Relaxed structures: CaCo2SiGe

Superlattices of CaCo2SiGe and CaRu2SiGe were built with (001) interfaces. Each has n planes of Co and then n of Ru, and n was varied. Each stands free: its atoms and lattice relaxed, so the two kinds of layer share one in-plane lattice. The two pure crystals are given unstrained, in the same structure.

CaCo2SiGe (I4mm), relaxed in PBEsol (VASP):
{"group": "I4mm", "cell": {"a": 3.88, "c": 10.012}, "sites": [["Ca", "2a", 0, 0, 0.9998], ["Co", "4b", 0, 0.5, 0.2552], ["Ge", "2a", 0, 0, 0.6287], ["Si", "2a", 0, 0, 0.3658]]}

CaCoRuSiGe (P4mm), 1 + 1 superlattice, relaxed in PBEsol (VASP):
{"group": "P4mm", "cell": {"a": 4.009, "c": 10.039}, "sites": [["Ca", "1a", 0, 0, 0.994], ["Ca", "1b", 0.5, 0.5, 0.5073], ["Co", "2c", 0, 0.5, 0.7549], ["Ge", "1a", 0, 0, 0.6336], ["Ge", "1b", 0.5, 0.5, 0.1184], ["Ru", "2c", 0, 0.5, 0.2554], ["Si", "1a", 0, 0, 0.3753], ["Si", "1b", 0.5, 0.5, 0.8603]]}

CaCoRuSiGe (P4mm), 2 + 2 superlattice, relaxed in r2SCAN (VASP):
{"group": "P4mm", "cell": {"a": 4.044, "c": 20.11}, "sites": [["Ca", "1a", 0, 0, 0.5072], ["Ca", "1a", 0, 0, 0.9935], ["Ca", "1b", 0.5, 0.5, 0.2508], ["Ca", "1b", 0.5, 0.5, 0.7502], ["Co", "2c", 0, 0.5, 0.6301], ["Co", "2c", 0, 0.5, 0.8748], ["Ge", "1a", 0, 0, 0.313], ["Ge", "1a", 0, 0, 0.8145], ["Ge", "1b", 0.5, 0.5, 0.0577], ["Ge", "1b", 0.5, 0.5, 0.5699], ["Ru", "2c", 0, 0.5, 0.125], ["Ru", "2c", 0, 0.5, 0.3804], ["Si", "1a", 0, 0, 0.1833], ["Si", "1a", 0, 0, 0.6826], ["Si", "1b", 0.5, 0.5, 0.4388], ["Si", "1b", 0.5, 0.5, 0.9271]]}

CaCoRuSiGe (P4mm), 2 + 2 superlattice, relaxed in PBEsol (VASP):
{"group": "P4mm", "cell": {"a": 4.017, "c": 20.002}, "sites": [["Ca", "1a", 0, 0, 0.5074], ["Ca", "1a", 0, 0, 0.9933], ["Ca", "1b", 0.5, 0.5, 0.2506], ["Ca", "1b", 0.5, 0.5, 0.7502], ["Co", "2c", 0, 0.5, 0.6304], ["Co", "2c", 0, 0.5, 0.8744], ["Ge", "1a", 0, 0, 0.3123], ["Ge", "1a", 0, 0, 0.8137], ["Ge", "1b", 0.5, 0.5, 0.0563], ["Ge", "1b", 0.5, 0.5, 0.5699], ["Ru", "2c", 0, 0.5, 0.1247], ["Ru", "2c", 0, 0.5, 0.3807], ["Si", "1a", 0, 0, 0.1843], ["Si", "1a", 0, 0, 0.6833], ["Si", "1b", 0.5, 0.5, 0.4405], ["Si", "1b", 0.5, 0.5, 0.9271]]}

CaRu2SiGe (I4mm), relaxed in PBEsol (VASP):
{"group": "I4mm", "cell": {"a": 4.196, "c": 9.738}, "sites": [["Ca", "2a", 0, 0, 0.0018], ["Ge", "2a", 0, 0, 0.6292], ["Ru", "4b", 0, 0.5, 0.2553], ["Si", "2a", 0, 0, 0.3632]]}
